Relaxed structures: Fe2AsI

The amount of Te in a sheet of Fe2AsI was varied, by putting it in place of one As atom in cells of 36 and 16 atoms. In each cell the atoms and the in-plane lattice relaxed.

A sheet of Fe2AsI, spin-polarized, relaxed in PBE (VASP):
4
Lattice="3.6306 0 0 0 3.6306 0 0 0 16.5741" pbc="T T F"
I 0 0 6.441
Fe 1.815 0 8.483
Fe 0 1.815 8.483
As 1.815 1.815 10.093

A sheet of Fe2AsI, spin-polarized, relaxed in LDA (CP2K):
4
Lattice="3.5136 0 0 0 3.5136 0 0 0 16.5741" pbc="T T F"
I 0 0 6.447
Fe 1.757 0 8.479
Fe 0 1.757 8.479
As 1.757 1.757 10.095

Te substituting for As in a sheet of Fe2AsI, 11.1% Te, spin-polarized, relaxed in PBE (VASP):
36
Lattice="10.9152 0 0 0 10.9152 0 0 0 16.5741" pbc="T T F"
I 0.002 0.002 6.438
I 3.637 0.002 6.438
I 0.002 3.637 6.438
I 3.637 3.637 6.438
I 7.277 3.643 6.438
I 3.643 7.277 6.438
I 7.277 7.277 6.438
I 10.911 7.277 6.438
I 7.277 10.911 6.438
Fe 5.468 0.004 8.477
Fe 9.085 0.004 8.477
Fe 3.672 1.819 8.459
Fe 7.277 1.819 8.463
Fe 10.882 1.819 8.459
Fe 5.468 3.634 8.477
Fe 9.085 3.634 8.477
Fe 1.819 3.672 8.459
Fe 0.004 5.468 8.477
Fe 3.634 5.468 8.477
Fe 7.277 5.466 8.49
Fe 1.819 7.277 8.463
Fe 5.466 7.277 8.49
Fe 9.088 7.277 8.49
Fe 0.004 9.085 8.477
Fe 3.634 9.085 8.477
Fe 7.277 9.088 8.49
Fe 1.819 10.882 8.459
As 5.483 1.819 10.094
As 9.07 1.819 10.094
As 1.819 5.483 10.094
As 5.451 5.451 10.087
As 9.102 5.451 10.087
As 1.819 9.07 10.094
As 5.451 9.102 10.087
As 9.102 9.102 10.087
Te 1.819 1.819 10.293

Te substituting for As in a sheet of Fe2AsI, 25% Te, spin-polarized, relaxed in PBE (VASP):
16
Lattice="7.3326 0 0 0 7.3326 0 0 0 16.5741" pbc="T T F"
I 0.001 0.001 6.436
I 3.665 0.001 6.436
I 0.001 3.665 6.436
I 3.665 3.665 6.436
Fe 5.499 0.059 8.477
Fe 3.69 1.833 8.453
Fe 7.309 1.833 8.453
Fe 5.499 3.608 8.477
Fe 1.833 3.69 8.453
Fe 0.059 5.499 8.477
Fe 3.608 5.499 8.477
Fe 1.833 7.309 8.453
As 5.499 5.499 9.992
As 5.499 1.833 10.119
As 1.833 5.499 10.119
Te 1.833 1.833 10.304

Te substituting for As in a sheet of Fe2AsI, 25% Te, spin-polarized, relaxed in LDA (CP2K):
16
Lattice="7.0338 0 0 0 7.0338 0 0 0 16.5741" pbc="T T F"
I 0 0 6.431
I 3.517 0 6.431
I 0 3.517 6.431
I 3.517 3.517 6.431
Fe 3.551 1.758 8.449
Fe 7 1.758 8.449
Fe 1.758 3.551 8.449
Fe 1.758 7 8.449
Fe 5.275 0.001 8.466
Fe 5.275 3.516 8.466
Fe 0.001 5.275 8.466
Fe 3.516 5.275 8.466
As 5.275 1.758 10.112
As 1.758 5.275 10.112
As 5.275 5.275 10.1
Te 1.758 1.758 10.295
